Relaxed structures: Fe5Co7

The amount of Mn in Fe5Co7 was varied, by putting it in place of one Co atom (site 7 of 7) in cells of 36 and 12 atoms. In each cell the atoms and the lattice relaxed.

Fe5Co7 (P3m1), spin-polarized, relaxed in r2SCAN:
{"group": "P3m1", "cell": {"a": 2.483, "c": 25.43}, "sites": [["Co", "1a", 0, 0, 0.2913], ["Co", "1a", 0, 0, 0.46], ["Co", "1a", 0, 0, 0.6188], ["Co", "1c", "2/3", "1/3", 0.0447], ["Co", "1c", "2/3", "1/3", 0.2139], ["Co", "1c", "2/3", "1/3", 0.5384], ["Co", "1c", "2/3", "1/3", 0.8747], ["Fe", "1a", 0, 0, 0.1298], ["Fe", "1a", 0, 0, 0.7897], ["Fe", "1a", 0, 0, 0.9597], ["Fe", "1c", "2/3", "1/3", 0.3755], ["Fe", "1c", "2/3", "1/3", 0.7035]]}

Mn substituting for Co (site 7 of 7) in Fe5Co7 (P3m1), 4.76% Mn, spin-polarized, relaxed in r2SCAN:
{"group": "P31m", "cell": {"a": 4.309, "c": 25.462}, "sites": [["Co", "1a", 0, 0, 0.4631], ["Co", "1a", 0, 0, 0.7857], ["Co", "1a", 0, 0, 0.955], ["Co", "2b", "1/3", "2/3", 0.1259], ["Co", "2b", "1/3", "2/3", 0.4611], ["Co", "2b", "1/3", "2/3", 0.7856], ["Co", "2b", "1/3", "2/3", 0.9541], ["Co", "3c", 0, 0.665, 0.5401], ["Co", "3c", 0, 0.667, 0.7085], ["Co", "3c", 0, 0.6699, 0.382], ["Fe", "1a", 0, 0, 0.2964], ["Fe", "1a", 0, 0, 0.6241], ["Fe", "2b", "1/3", "2/3", 0.2982], ["Fe", "2b", "1/3", "2/3", 0.6246], ["Fe", "3c", 0, 0.6616, 0.2114], ["Fe", "3c", 0, 0.6619, 0.0393], ["Fe", "3c", 0, 0.667, 0.8696], ["Mn", "1a", 0, 0, 0.1246]]}

Mn substituting for Co (site 7 of 7) in Fe5Co7 (P3m1), 4.76% Mn, spin-polarized, relaxed in PBEsol (doubtful):
{"group": "P31m", "cell": {"a": 4.231, "c": 23.613}, "sites": [["Co", "1a", 0, 0, 0.0397], ["Co", "1a", 0, 0, 0.2034], ["Co", "1a", 0, 0, 0.5456], ["Co", "2b", "1/3", "2/3", 0.0399], ["Co", "2b", "1/3", "2/3", 0.2032], ["Co", "2b", "1/3", "2/3", 0.5451], ["Co", "2b", "1/3", "2/3", 0.8747], ["Co", "3c", 0, 0.3332, 0.4616], ["Co", "3c", 0, 0.3335, 0.2876], ["Co", "3c", 0, 0.3336, 0.6296], ["Fe", "1a", 0, 0, 0.3741], ["Fe", "1a", 0, 0, 0.7128], ["Fe", "2b", "1/3", "2/3", 0.3742], ["Fe", "2b", "1/3", "2/3", 0.7126], ["Fe", "3c", 0, 0.3329, 0.1212], ["Fe", "3c", 0, 0.3347, 0.7922], ["Fe", "3c", 0, 0.3351, 0.9576], ["Mn", "1a", 0, 0, 0.8753]]}

Mn substituting for Co (site 7 of 7) in Fe5Co7 (P3m1), 14.3% Mn, spin-polarized, relaxed in r2SCAN:
12
Lattice="2.5145 0 0 -1.2573 2.1776 0 0 0 25.4232" pbc="T T T"
Co 1.257 0.726 1.188
Fe 0 0 3.334
Co 1.257 0.726 5.465
Co 0 0 7.416
Fe 1.257 0.726 9.549
Co 0 0 11.687
Co 1.257 0.726 13.685
Co 0 0 15.68
Fe 1.257 0.726 17.822
Fe 0 0 20.017
Mn 1.257 0.726 22.242
Fe 0 0 24.453

Mn substituting for Co (site 7 of 7) in Fe5Co7 (P3m1), 14.3% Mn, spin-polarized, relaxed in PBEsol (doubtful):
12
Lattice="2.4433 0 0 -1.2216 2.1159 0 0 0 23.6172" pbc="T T T"
Co 1.222 0.705 0.938
Fe 0 0 2.869
Co 1.222 0.705 4.805
Co 0 0 6.776
Fe 1.222 0.705 8.835
Co 0 0 10.897
Co 1.222 0.705 12.874
Co 0 0 14.869
Fe 1.222 0.705 16.833
Fe 0 0 18.733
Mn 1.222 0.705 20.685
Fe 0 0 22.59
